Relaxed structures: WMoS4

Biaxial strain was applied to WMoS4 in the (0001) plane. Positive strain is tensile. The atoms and the rest of the lattice relaxed, so that the only stress is the imposed one.

WMoS4 (P-6m2), relaxed in PBE+D3(BJ) (GPAW):
{"group": "P-6m2", "cell": {"a": 3.151, "c": 12.096}, "sites": [["Mo", "1b", 0, 0, 0.5], ["S", "2g", 0, 0, 0.1304], ["S", "2h", "1/3", "2/3", 0.3706], ["W", "1c", "1/3", "2/3", 0]]}

WMoS4 (P-6m2), relaxed in rev-vdW-DF2 (CP2K):
{"group": "P-6m2", "cell": {"a": 3.18, "c": 12.405}, "sites": [["Mo", "1b", 0, 0, 0.5], ["S", "2g", 0, 0, 0.1271], ["S", "2h", "1/3", "2/3", 0.3727], ["W", "1c", "1/3", "2/3", 0]]}

WMoS4 (P-6m2), -1% biaxial strain in the (0001) plane, relaxed in PBE+D3(BJ) (GPAW):
{"group": "P-6m2", "cell": {"a": 3.119, "c": 12.138}, "sites": [["Mo", "1b", 0, 0, 0.5], ["S", "2g", 0, 0, 0.1309], ["S", "2h", "1/3", "2/3", 0.3702], ["W", "1c", "1/3", "2/3", 0]]}

WMoS4 (P-6m2), -1% biaxial strain in the (0001) plane, relaxed in rev-vdW-DF2 (CP2K):
{"group": "P-6m2", "cell": {"a": 3.149, "c": 12.458}, "sites": [["Mo", "1b", 0, 0, 0.5], ["S", "2g", 0, 0, 0.1274], ["S", "2h", "1/3", "2/3", 0.3724], ["W", "1c", "1/3", "2/3", 0]]}

WMoS4 (P-6m2), +1% biaxial strain in the (0001) plane, relaxed in PBE+D3(BJ) (GPAW):
{"group": "P-6m2", "cell": {"a": 3.182, "c": 12.057}, "sites": [["Mo", "1b", 0, 0, 0.5], ["S", "2g", 0, 0, 0.1298], ["S", "2h", "1/3", "2/3", 0.371], ["W", "1c", "1/3", "2/3", 0]]}

WMoS4 (P-6m2), +1% biaxial strain in the (0001) plane, relaxed in rev-vdW-DF2 (CP2K):
{"group": "P-6m2", "cell": {"a": 3.212, "c": 12.353}, "sites": [["Mo", "1b", 0, 0, 0.5], ["S", "2g", 0, 0, 0.1267], ["S", "2h", "1/3", "2/3", 0.373], ["W", "1c", "1/3", "2/3", 0]]}

WMoS4 (P-6m2), +2% biaxial strain in the (0001) plane, relaxed in PBE+D3(BJ) (GPAW):
{"group": "P-6m2", "cell": {"a": 3.213, "c": 12.017}, "sites": [["Mo", "1b", 0, 0, 0.5], ["S", "2g", 0, 0, 0.1294], ["S", "2h", "1/3", "2/3", 0.3715], ["W", "1c", "1/3", "2/3", 0]]}

WMoS4 (P-6m2), +2% biaxial strain in the (0001) plane, relaxed in rev-vdW-DF2 (CP2K):
{"group": "P-6m2", "cell": {"a": 3.244, "c": 12.303}, "sites": [["Mo", "1b", 0, 0, 0.5], ["S", "2g", 0, 0, 0.1264], ["S", "2h", "1/3", "2/3", 0.3732], ["W", "1c", "1/3", "2/3", 0]]}

WMoS4 (P-6m2), +2% biaxial strain in the (0001) plane, other dimensions held, relaxed in PBE+D3(BJ) (GPAW):
{"group": "P-6m2", "cell": {"a": 3.213, "c": 12.096}, "sites": [["Mo", "1b", 0, 0, 0.5], ["S", "2g", 0, 0, 0.1286], ["S", "2h", "1/3", "2/3", 0.3722], ["W", "1c", "1/3", "2/3", 0]]}

WMoS4 (P-6m2), +2% biaxial strain in the (0001) plane, other dimensions held, relaxed in rev-vdW-DF2 (CP2K):
{"group": "P-6m2", "cell": {"a": 3.244, "c": 12.407}, "sites": [["Mo", "1b", 0, 0, 0.5], ["S", "2g", 0, 0, 0.1254], ["S", "2h", "1/3", "2/3", 0.3742], ["W", "1c", "1/3", "2/3", 0]]}
